Crystal record: Fe5Pt3 (C2/m)

The starting structure is a calculated one from the Alexandria database (agm005535054).

PBEsol: plane-wave DFT (GPAW), gave the structure
SevenNet-0: machine-learned potential, relaxed for itself
r2SCAN: meta-GGA DFT (VASP), at the PBEsol geometry
MS-B86bl: meta-GGA DFT (VASP), at the PBEsol geometry

Computing times, on virtual CPUs of a shared Intel Xeon server
Method | k-points | One run
PBEsol (GPAW) | 9×9×9 | 6.6 min on 8 CPUs
r2SCAN (VASP) | 9×9×9 | not given
MS-B86bl (VASP) | 9×9×9 | not given
SevenNet-0 | n/a | under 1 s on 1 CPU
PBEsol+DMFT (w2dynamics) | 8×8×8 | not given
One run is the wall time to compute the 8-atom cell from scratch, at fixed geometry with those k-points, plus any analysis of its bands, orbitals and charges, which differs between methods. DMFT's k-points and times are for primitive cells, which can have fewer atoms, and one run covers its bands and all the iterations of its loop.

MS-B86bl is a meta-GGA “made simple”, meant for molecules on metals. The density of states is a broadened average over interpolated bands, and can be 20% or more from the value at the Fermi level itself. Bulk Fe5Pt3 was computed with parallel spins. At its relaxed geometry under PBEsol, one antiparallel start ends about 45 meV per magnetic atom higher, and no other order was tried.

Property | Method and value
Formation energy (eV/atom) | PBEsol gives −0.105, SevenNet-0 gives −0.157
Spin moment per atom (μB) | PBEsol gives 1.84, r2SCAN gives 2.02, MS-B86bl gives 1.95
Volume per atom (Å³) | PBEsol gives 13.04, SevenNet-0 gives 13.45
Bulk modulus (GPa) | SevenNet-0 gives 111
Density of states at E_F (states/eV per atom) | PBEsol gives 0.89, r2SCAN gives 0.73, MS-B86bl gives 0.77

It has no band gap in PBEsol, and the states at the Fermi level are mainly Fe d. The force field EAM has no result, as it relaxes the crystal to another structure. Dynamical mean-field theory (PBEsol+DMFT in w2dynamics; U = 6.6 eV and J = 0.82 eV on Fe d) describes the paramagnet at 600 K. Such results depend on U and J. The paramagnet is a bad metal, in which d electrons of Fe scatter too strongly to form quasiparticles, so it has no mass enhancement. It has unscreened d moments of up to 2.4 μB.

At 0 K, SevenNet-0 finds it unstable, with imaginary vibration at the zone centre (down to 49i cm⁻¹).

The crystal is monoclinic (C2/m). Its primitive cell in fractional coordinates:
a, b, c = 5.275, 5.275, 4.565 Å; α, β, γ = 106.38°, 106.38°, 60.32°
Fe 0 0 0
Fe 0 0.5 0
Fe 0.5 0 0
Fe 0.7524 0.2476 0.5
Fe 0.2476 0.7524 0.5
Pt 0.5 0.5 0
Pt 0.2469 0.2469 0.4931
Pt 0.7531 0.7531 0.5069